Monoclinic PdRuCo4Pt2 from first principles

This crystal was derived from IrCo2Pt (C2/m; itself made from IrCo by substitution) by making a 1 + 1 superlattice of Ir and Pd (010) planes ({11-20} on the underlying hexagonal axes), then replacing Ir by Ru.

VASP relaxed the cell in PBEsol, with PBE PAW potentials (Co, Ru_pv, Pd, Pt), a 500 eV cutoff, Gaussian smearing of 0.1 eV. A copy was also relaxed with the machine-learned potential MACE-MPA-0.

Computing times, on virtual CPUs of a shared server
Method | k-points | One run
PBEsol (VASP) | 13×8×4 | 2.4 min on 12 CPUs
MACE-MPA-0 | n/a | under 1 s on 1 CPU
One run is the wall time to compute the 8-atom cell from scratch, at fixed geometry with those k-points, plus any analysis of its bands, orbitals and charges, which differs between methods.

The density of states is a broadened average over interpolated bands, and can be 20% or more from the value at the Fermi level itself. The spins were started parallel, and another order may lie lower.

Property | PBEsol | MACE-MPA-0
Formation energy (eV/atom) | 0.079 | 0.065
Spin moment per atom (μB) | 1.02 | n/a
Volume per atom (Å³) | 12.72 | 13.36
Bulk modulus (GPa) | n/a | 215
Density of states at E_F (states/eV per atom) | 1.30 | n/a

It has no band gap in PBEsol, and the states at the Fermi level are mainly Co d.

At 0 K, MACE-MPA-0 finds no imaginary vibration in a supercell of 64 atoms. In PBEsol it is unstable against its elements.

The crystal is monoclinic (P2/m). Its primitive cell in extended XYZ format, in Å:
8
Lattice="0 0 2.6336 4.596 0.0036 0 -1.525 8.4081 0" pbc="T T T"
Co 0.733 2.078 0
Co -0.031 6.323 1.317
Co 2.338 6.333 0
Co 3.102 2.089 1.317
Pd -0.762 4.204 0
Ru 0 0 1.317
Pt 2.298 0.002 0
Pt 1.536 4.206 1.317